Monoclinic Mn2NiVO6 from first principles

The starting structure is that of MnVO3 (P21/m), with the V on one of its sites replaced by Ni.

VASP relaxed the atoms and the lattice in PBE+U, with PBE PAW potentials (O, V_pv, Mn_pv, Ni_pv), a 520 eV cutoff, Gaussian smearing of 0.05 eV, U = 3.25 eV on V d, U = 3.9 eV on Mn d, U = 6.2 eV on Ni d and 5×3×4 k-points along the computed cell's own vectors. r2SCAN was run once at that geometry, with no U, from the same starting spins. The spins are collinear and spin–orbit coupling is left out, so no moment has an orbital part. An atom's moment is the part within a sphere round it, so the atoms' moments needn't add up to the cell's. In a test, such moments on V to Ni lay typically 0.2 to 0.4 μB from measured ordered moments. In a test, a search of spin orders like the one below ended with antiparallel spins for three in four known antiferromagnets, and with parallel ones for seven in eight ferromagnets.

Computing times, on virtual CPUs of a shared server
Method | k-points | Work | Runs | Total CPU time
PBE+U (VASP) | 5×3×4 | 1 cell of 20 atoms, relaxed | 12 | 6 h
r2SCAN (VASP) | 5×3×4 | 1 cell of 20 atoms, fixed geometry | 1 | 59 min
A total includes any relaxation, mostly from another method's geometry, and further runs for band edges, spin states, other properties or references, whose cells and meshes can differ.

A machine-learned potential finds that the relaxed structure, once disturbed, distorts and gains about 44 meV per atom or more. The PBE+U formation energy is against the pure elements, each relaxed by the same method but with no U on V, Mn or Ni. It includes the fitted corrections of Wang et al. (2021) that the Materials Project uses: −0.687 eV for each O, −1.700 eV for each V, −1.668 eV for each Mn and −2.541 eV for each Ni. In a test on known compounds, such values lay typically 0.05 eV per atom from measured enthalpies, and over 0.18 in one case of ten. It doesn't show whether the crystal is stable against other compounds.

The crystal is monoclinic (P21/m). Its 20-atom cell in POSCAR format:
Mn2NiVO6
1.0
5.0179 0 0.0316
0 7.563 0
0.0153 0 5.3828
O V Mn Ni
12 2 4 2
Direct
0.8677 0.75 0.9226
0.659 0.75 0.447
0.1323 0.25 0.0774
0.341 0.25 0.553
0.3234 0.9269 0.7873
0.2089 0.5761 0.3196
0.6766 0.4269 0.2127
0.7911 0.0761 0.6804
0.6766 0.0731 0.2127
0.7911 0.4239 0.6804
0.3234 0.5731 0.7873
0.2089 0.9239 0.3196
0.5 0 0.5
0.5 0.5 0.5
0.4835 0.75 0.0605
0.5165 0.25 0.9395
0.0233 0.75 0.5936
0.9767 0.25 0.4064
0 0.5 0
0 0 0

Spin moments in μB, in the same order of atoms:
PBE+U: −0.15 −0.07 −0.15 −0.07 −0.04 −0.03 −0.04 −0.03 −0.04 −0.03 −0.04 −0.03 0.21 0.21 4.52 4.52 4.10 4.10 −1.76 −1.76
r2SCAN: −0.15 −0.03 −0.15 −0.03 −0.02 −0.02 −0.02 −0.02 −0.02 −0.02 −0.02 −0.02 0.26 0.26 4.36 4.36 3.97 3.97 −1.63 −1.63

Property | Method and value
Net spin moment of the 20-atom cell | PBE+U gives 14.00 μB, r2SCAN gives 14.00 μB
Formation energy | PBE+U gives −1.893 eV/atom
Volume | PBE+U gives 10.21 Å³ per atom

In PBE+U the state given has antiparallel spins that don't cancel, and a gap at the computed k-points. Its spins started with sizes of 3 μB on V, 5 μB on Mn and 3 μB on Ni. The crystal was first relaxed from a start with parallel spins, and two other patterns of signs were then tried at that geometry. The lower lay 3 meV per atom of Mn, Ni or V below the first state, so it was relaxed in its turn and is the one given. The first had parallel spins, with a net moment of 22.00 μB for this cell. So small a difference leaves the true order open. The relaxation kept the symmetry of the atoms and their starting spins. Any distortions of under 0.02 Å were then averaged out.